Cs2Li4ReO6 (P-3m1)

Cs2Li4ReO6 was modelled from K2Li4UO6 (P-3m1) by replacing K by Cs, then replacing U by Re.

How was it computed?
HSE06: hybrid DFT (our DFT code), gave the structure
r2SCAN: meta-GGA DFT (our DFT code), relaxed for itself
PET-OMat-S: machine-learned potential, relaxed for itself

Computing times, on virtual CPUs of a shared AMD EPYC server
Method | k-points | One run
HSE06 (our DFT code) | 4×4×4 | 2.7 min on 2 CPUs
r2SCAN (our DFT code) | 6×6×6 | 1.9 min on 1 CPU
r2SCAN (our DFT code, second run) | 6×6×6 | 80 s on 1 CPU
TASK (VASP) | 6×6×6 | not given
PET-OMat-S | n/a | under 1 s on 1 CPU
One run is the wall time to compute the 13-atom cell from scratch, at fixed geometry with those k-points, plus any analysis of its bands, orbitals and charges, which differs between methods. Semilocal runs correct the energies, forces and stresses of HSE06 (our DFT code) for a coarse k-mesh, and a single run's time leaves them out.

A machine-learned potential finds that this structure, once disturbed, distorts and gains at least 50 meV per atom. Spin-orbit coupling is left out of the properties listed below, though the crystal holds Re. Bulk Cs2Li4ReO6 was computed with parallel spins. At its relaxed geometry under PBEsol, the lower of two antiparallel starts ends about 25 meV per magnetic atom higher, and no other order was tried.

Where are the atoms?
data_Cs2Li4ReO6
_symmetry_space_group_name_H-M 'P-3m1'
_symmetry_Int_Tables_number 164
_cell_length_a 5.956
_cell_length_b 5.956
_cell_length_c 5.582
_cell_angle_alpha 90
_cell_angle_beta 90
_cell_angle_gamma 120
loop_
_atom_site_label
_atom_site_fract_x
_atom_site_fract_y
_atom_site_fract_z
Li1 0 0 0.5
Li2 0 0.5 0
O1 0.1547 0.3095 0.1902
Cs1 0.6667 0.3333 0.424
Re1 0 0 0

What is known of its stability?
At 0 K, PBEsol in our DFT code finds it unstable, with imaginary vibration at the zone centre (down to 51i cm⁻¹).

What does the calculation predict?
Band gap (eV): HSE06 gives 1.28, r2SCAN gives 0.14
Formation energy (eV/atom): HSE06 gives −1.655, r2SCAN gives −1.816
Spin moment per atom (μB): HSE06 gives 0.08, r2SCAN gives 0.08
Volume per atom (Å³): HSE06 gives 13.19, r2SCAN gives 13.20, PET-OMat-S gives 13.66